Relaxed structures: Mo2SSeTe2

In Mo2SSeTe2, one Te atom in 8 (site 1 of 2) was replaced by P, Sb or Bi. All runs used one cell of 24 atoms, in which the atoms and the lattice relaxed.

P substituting for Te (site 1 of 2) in Mo2SSeTe2 (P3m1), 1 in 8, relaxed in PBE+D3(BJ) (VASP):
{"group": "P3m1", "cell": {"a": 6.682, "c": 12.776}, "sites": [["Mo", "1a", 0, 0, 0.2535], ["Mo", "1c", "2/3", "1/3", 0.7622], ["Mo", "3d", 0.0009, 0.5004, 0.2546], ["Mo", "3d", 0.162, 0.3241, 0.7628], ["P", "1a", 0, 0, 0.6393], ["S", "1a", 0, 0, 0.8807], ["S", "3d", 0.5007, 0.0014, 0.8738], ["Se", "1c", "2/3", "1/3", 0.3811], ["Se", "3d", 0.1655, 0.331, 0.3821], ["Te", "1c", "2/3", "1/3", 0.106], ["Te", "3d", 0.0013, 0.5006, 0.6136], ["Te", "3d", 0.1671, 0.3341, 0.1055]]}

Sb substituting for Te (site 1 of 2) in Mo2SSeTe2 (P3m1), 1 in 8, relaxed in PBE+D3(BJ) (VASP):
{"group": "P3m1", "cell": {"a": 6.725, "c": 12.811}, "sites": [["Mo", "1a", 0, 0, 0.2534], ["Mo", "1c", "2/3", "1/3", 0.766], ["Mo", "3d", 0.0002, 0.5001, 0.2535], ["Mo", "3d", 0.1666, 0.3332, 0.7673], ["S", "1a", 0, 0, 0.8766], ["S", "3d", 0.5008, 0.0017, 0.8771], ["Sb", "1a", 0, 0, 0.6121], ["Se", "1c", "2/3", "1/3", 0.3801], ["Se", "3d", 0.1664, 0.3328, 0.3803], ["Te", "1c", "2/3", "1/3", 0.1062], ["Te", "3d", 0.0011, 0.5006, 0.6176], ["Te", "3d", 0.1666, 0.3333, 0.1061]]}

Bi substituting for Te (site 1 of 2) in Mo2SSeTe2 (P3m1), 1 in 8, relaxed in PBE+D3(BJ) (VASP):
{"group": "P3m1", "cell": {"a": 6.735, "c": 12.88}, "sites": [["Bi", "1a", 0, 0, 0.6048], ["Mo", "1a", 0, 0, 0.2525], ["Mo", "1c", "2/3", "1/3", 0.7679], ["Mo", "3d", 0.1671, 0.3342, 0.7694], ["Mo", "3d", 0.5002, 0.0003, 0.2523], ["S", "1a", 0, 0, 0.8765], ["S", "3d", 0.5007, 0.0013, 0.8783], ["Se", "1c", "2/3", "1/3", 0.3788], ["Se", "3d", 0.1669, 0.3338, 0.3783], ["Te", "1c", "2/3", "1/3", 0.1058], ["Te", "3d", 0.001, 0.5005, 0.6203], ["Te", "3d", 0.1666, 0.3332, 0.106]]}
